Relaxed structures: InTeS

In InTeS, one Te atom in 12 was replaced by P, Sb or Bi. All runs used one cell of 36 atoms, in which the atoms and the lattice relaxed.

InTeS (Cmcm), relaxed in r2SCAN:
{"group": "Cmcm", "cell": {"a": 3.993, "b": 14.231, "c": 5.646}, "sites": [["In", "4c", 0, 0.1797, 0.25], ["S", "4c", 0, 0.2027, 0.75], ["Te", "4c", 0, 0.4763, 0.75]]}

InTeS (Cmcm), relaxed in PBEsol:
{"group": "Cmcm", "cell": {"a": 3.92, "b": 13.812, "c": 5.666}, "sites": [["In", "4c", 0, 0.1794, 0.25], ["S", "4c", 0, 0.1986, 0.75], ["Te", "4c", 0, 0.4832, 0.75]]}

InTeS (Cmcm), relaxed in HSE06:
{"group": "Cmcm", "cell": {"a": 3.983, "b": 14.176, "c": 5.629}, "sites": [["In", "4c", 0, 0.1791, 0.25], ["S", "4c", 0, 0.2036, 0.75], ["Te", "4c", 0, 0.4766, 0.75]]}

P substituting for Te in InTeS (Cmcm), 1 in 12, relaxed in r2SCAN:
{"group": "Imm2", "cell": {"a": 11.063, "b": 11.997, "c": 14.287}, "sites": [["In", "2a", 0, 0, 0.443], ["In", "2b", 0, 0.5, 0.9428], ["In", "4c", 0.2494, 0.5, 0.3084], ["In", "4d", 0, 0.1618, 0.949], ["In", "4d", 0, 0.341, 0.4513], ["In", "8e", 0.2482, 0.3335, 0.803], ["P", "2b", 0, 0.5, 0.5832], ["S", "2a", 0, 0, 0.8267], ["S", "2b", 0, 0.5, 0.325], ["S", "4c", 0.2488, 0, 0.4199], ["S", "4d", 0, 0.17, 0.33], ["S", "4d", 0, 0.3306, 0.8296], ["S", "8e", 0.2492, 0.1681, 0.9233], ["Te", "2a", 0, 0, 0.1024], ["Te", "4c", 0.2215, 0.5, 0.6439], ["Te", "4d", 0, 0.1663, 0.6011], ["Te", "4d", 0, 0.3353, 0.0996], ["Te", "8e", 0.2494, 0.3351, 0.1516]]}

P substituting for Te in InTeS (Cmcm), 1 in 12, relaxed in PBEsol:
{"group": "Imm2", "cell": {"a": 11.044, "b": 11.827, "c": 13.971}, "sites": [["In", "2a", 0, 0, 0.4425], ["In", "2b", 0, 0.5, 0.9414], ["In", "4c", 0.2494, 0.5, 0.3097], ["In", "4d", 0, 0.1627, 0.9483], ["In", "4d", 0, 0.3408, 0.4503], ["In", "8e", 0.2487, 0.3334, 0.8035], ["P", "2b", 0, 0.5, 0.5851], ["S", "2a", 0, 0, 0.8238], ["S", "2b", 0, 0.5, 0.3207], ["S", "4c", 0.2489, 0, 0.4238], ["S", "4d", 0, 0.1705, 0.3262], ["S", "4d", 0, 0.3304, 0.825], ["S", "8e", 0.2492, 0.1686, 0.9276], ["Te", "2a", 0, 0, 0.1066], ["Te", "4c", 0.2246, 0.5, 0.6408], ["Te", "4d", 0, 0.1658, 0.604], ["Te", "4d", 0, 0.3357, 0.1023], ["Te", "8e", 0.2496, 0.3358, 0.1486]]}

P substituting for Te in InTeS (Cmcm), 1 in 12, relaxed in HSE06:
{"group": "Imm2", "cell": {"a": 11.002, "b": 11.989, "c": 14.259}, "sites": [["In", "2a", 0, 0, 0.4433], ["In", "2b", 0, 0.5, 0.9433], ["In", "4c", 0.2493, 0.5, 0.3084], ["In", "4d", 0, 0.1612, 0.9497], ["In", "4d", 0, 0.3415, 0.4515], ["In", "8e", 0.2479, 0.3337, 0.8024], ["P", "2b", 0, 0.5, 0.5823], ["S", "2a", 0, 0, 0.8274], ["S", "2b", 0, 0.5, 0.325], ["S", "4c", 0.2489, 0, 0.4188], ["S", "4d", 0, 0.1701, 0.3311], ["S", "4d", 0, 0.3304, 0.831], ["S", "8e", 0.2493, 0.1682, 0.9222], ["Te", "2a", 0, 0, 0.1022], ["Te", "4c", 0.2212, 0.5, 0.6436], ["Te", "4d", 0, 0.1663, 0.601], ["Te", "4d", 0, 0.3351, 0.0995], ["Te", "8e", 0.2494, 0.3352, 0.1523]]}

Sb substituting for Te in InTeS (Cmcm), 1 in 12, relaxed in r2SCAN:
{"group": "Imm2", "cell": {"a": 11.192, "b": 12.007, "c": 14.366}, "sites": [["In", "2a", 0, 0, 0.446], ["In", "2b", 0, 0.5, 0.9445], ["In", "4c", 0.2495, 0.5, 0.3053], ["In", "4d", 0, 0.1654, 0.9454], ["In", "4d", 0, 0.3373, 0.4439], ["In", "8e", 0.2485, 0.3327, 0.8055], ["S", "2a", 0, 0, 0.8283], ["S", "2b", 0, 0.5, 0.3202], ["S", "4c", 0.2494, 0, 0.4216], ["S", "4d", 0, 0.1683, 0.3306], ["S", "4d", 0, 0.3336, 0.8277], ["S", "8e", 0.2478, 0.1668, 0.9218], ["Sb", "2b", 0, 0.5, 0.5931], ["Te", "2a", 0, 0, 0.1019], ["Te", "4c", 0.2441, 0.5, 0.6511], ["Te", "4d", 0, 0.1634, 0.6034], ["Te", "4d", 0, 0.3333, 0.0984], ["Te", "8e", 0.2496, 0.1658, 0.6506]]}

Sb substituting for Te in InTeS (Cmcm), 1 in 12, relaxed in PBEsol:
{"group": "Imm2", "cell": {"a": 11.24, "b": 11.753, "c": 13.978}, "sites": [["In", "2a", 0, 0, 0.4469], ["In", "2b", 0, 0.5, 0.9457], ["In", "4c", 0.2496, 0.5, 0.3041], ["In", "4d", 0, 0.1667, 0.9437], ["In", "4d", 0, 0.3368, 0.4427], ["In", "8e", 0.2491, 0.3321, 0.8066], ["S", "2a", 0, 0, 0.8235], ["S", "2b", 0, 0.5, 0.3156], ["S", "4c", 0.2496, 0, 0.4267], ["S", "4d", 0, 0.1675, 0.3262], ["S", "4d", 0, 0.3348, 0.8228], ["S", "8e", 0.2482, 0.1658, 0.9262], ["Sb", "2b", 0, 0.5, 0.5987], ["Te", "2a", 0, 0, 0.106], ["Te", "4c", 0.2462, 0.5, 0.6473], ["Te", "4d", 0, 0.1649, 0.6096], ["Te", "4d", 0, 0.3315, 0.1046], ["Te", "8e", 0.2497, 0.1674, 0.6443]]}

Sb substituting for Te in InTeS (Cmcm), 1 in 12, relaxed in HSE06:
{"group": "Imm2", "cell": {"a": 11.149, "b": 11.978, "c": 14.329}, "sites": [["In", "2a", 0, 0, 0.4468], ["In", "2b", 0, 0.5, 0.9445], ["In", "4c", 0.2495, 0.5, 0.3051], ["In", "4d", 0, 0.1655, 0.9457], ["In", "4d", 0, 0.3376, 0.444], ["In", "8e", 0.2484, 0.3327, 0.805], ["S", "2a", 0, 0, 0.8293], ["S", "2b", 0, 0.5, 0.3203], ["S", "4c", 0.2495, 0, 0.4205], ["S", "4d", 0, 0.1683, 0.3318], ["S", "4d", 0, 0.3337, 0.8284], ["S", "8e", 0.2474, 0.1669, 0.9209], ["Sb", "2b", 0, 0.5, 0.5925], ["Te", "2a", 0, 0, 0.1025], ["Te", "4c", 0.2445, 0.5, 0.6509], ["Te", "4d", 0, 0.163, 0.604], ["Te", "4d", 0, 0.3336, 0.0984], ["Te", "8e", 0.2497, 0.1655, 0.6507]]}

Bi substituting for Te in InTeS (Cmcm), 1 in 12, relaxed in r2SCAN:
{"group": "Imm2", "cell": {"a": 11.229, "b": 11.998, "c": 14.413}, "sites": [["Bi", "2b", 0, 0.5, 0.5944], ["In", "2a", 0, 0, 0.4476], ["In", "2b", 0, 0.5, 0.9452], ["In", "4c", 0.2498, 0, 0.8041], ["In", "4d", 0, 0.1665, 0.944], ["In", "4d", 0, 0.3372, 0.4403], ["In", "8e", 0.2489, 0.333, 0.8066], ["S", "2a", 0, 0, 0.8286], ["S", "2b", 0, 0.5, 0.317], ["S", "4c", 0.2495, 0, 0.423], ["S", "4d", 0, 0.1672, 0.3309], ["S", "4d", 0, 0.3352, 0.8272], ["S", "8e", 0.2468, 0.1663, 0.9209], ["Te", "2a", 0, 0, 0.1027], ["Te", "4c", 0.2498, 0.5, 0.6545], ["Te", "4d", 0, 0.1636, 0.6045], ["Te", "4d", 0, 0.3322, 0.0977], ["Te", "8e", 0.2493, 0.1664, 0.6505]]}

Bi substituting for Te in InTeS (Cmcm), 1 in 12, relaxed in PBEsol:
{"group": "Imm2", "cell": {"a": 11.294, "b": 11.728, "c": 14.009}, "sites": [["Bi", "2b", 0, 0.5, 0.6021], ["In", "2a", 0, 0, 0.448], ["In", "2b", 0, 0.5, 0.947], ["In", "4c", 0.2498, 0, 0.8027], ["In", "4d", 0, 0.1676, 0.9426], ["In", "4d", 0, 0.3367, 0.4396], ["In", "8e", 0.2494, 0.3321, 0.8074], ["S", "2a", 0, 0, 0.8236], ["S", "2b", 0, 0.5, 0.3128], ["S", "4c", 0.2497, 0, 0.4277], ["S", "4d", 0, 0.1664, 0.3262], ["S", "4d", 0, 0.3364, 0.8225], ["S", "8e", 0.2476, 0.1652, 0.9255], ["Te", "2a", 0, 0, 0.1065], ["Te", "4c", 0.2484, 0, 0.15], ["Te", "4d", 0, 0.1649, 0.6109], ["Te", "4d", 0, 0.3302, 0.1046], ["Te", "8e", 0.2494, 0.1681, 0.6436]]}

Bi substituting for Te in InTeS (Cmcm), 1 in 12, relaxed in HSE06:
{"group": "Imm2", "cell": {"a": 11.191, "b": 11.97, "c": 14.382}, "sites": [["Bi", "2b", 0, 0.5, 0.595], ["In", "2a", 0, 0, 0.4482], ["In", "2b", 0, 0.5, 0.9451], ["In", "4c", 0.2498, 0, 0.8037], ["In", "4d", 0, 0.1666, 0.9442], ["In", "4d", 0, 0.3378, 0.4409], ["In", "8e", 0.2489, 0.333, 0.8061], ["S", "2a", 0, 0, 0.8297], ["S", "2b", 0, 0.5, 0.3174], ["S", "4c", 0.2496, 0, 0.422], ["S", "4d", 0, 0.1676, 0.3324], ["S", "4d", 0, 0.3351, 0.8277], ["S", "8e", 0.2463, 0.1664, 0.9199], ["Te", "2a", 0, 0, 0.103], ["Te", "4c", 0.2497, 0, 0.1545], ["Te", "4d", 0, 0.1628, 0.6049], ["Te", "4d", 0, 0.3326, 0.0974], ["Te", "8e", 0.2494, 0.1661, 0.6505]]}
